Relaxed structures: ZrV2

In ZrV2, one Zr atom in 8 was replaced by Sc, Nb or Hf. All runs used one cell of 24 atoms, in which the atoms and the lattice relaxed.

Sc substituting for Zr in ZrV2 (Fd-3m), 1 in 8, relaxed in PBEsol (VASP):
{"group": "P-43m", "cell": {"a": 7.261}, "sites": [["Sc", "1a", 0, 0, 0], ["V", "4e", 0.375, 0.375, 0.625], ["V", "12i", 0.1259, 0.1259, 0.6232], ["Zr", "3c", 0, 0.5, 0.5], ["Zr", "4e", 0.2497, 0.2497, 0.2497]]}

Nb substituting for Zr in ZrV2 (Fd-3m), 1 in 8, relaxed in PBEsol (VASP):
{"group": "P-43m", "cell": {"a": 7.234}, "sites": [["Nb", "1a", 0, 0, 0], ["V", "4e", 0.3745, 0.3745, 0.6255], ["V", "12i", 0.1223, 0.1223, 0.6296], ["Zr", "3c", 0, 0.5, 0.5], ["Zr", "4e", 0.2489, 0.2489, 0.2489]]}

Hf substituting for Zr in ZrV2 (Fd-3m), 1 in 8, relaxed in PBEsol (VASP):
{"group": "P-43m", "cell": {"a": 7.253}, "sites": [["Hf", "1a", 0, 0, 0], ["V", "4e", 0.3747, 0.3747, 0.6253], ["V", "12i", 0.1237, 0.1237, 0.6274], ["Zr", "3c", 0, 0.5, 0.5], ["Zr", "4e", 0.2499, 0.2499, 0.2499]]}
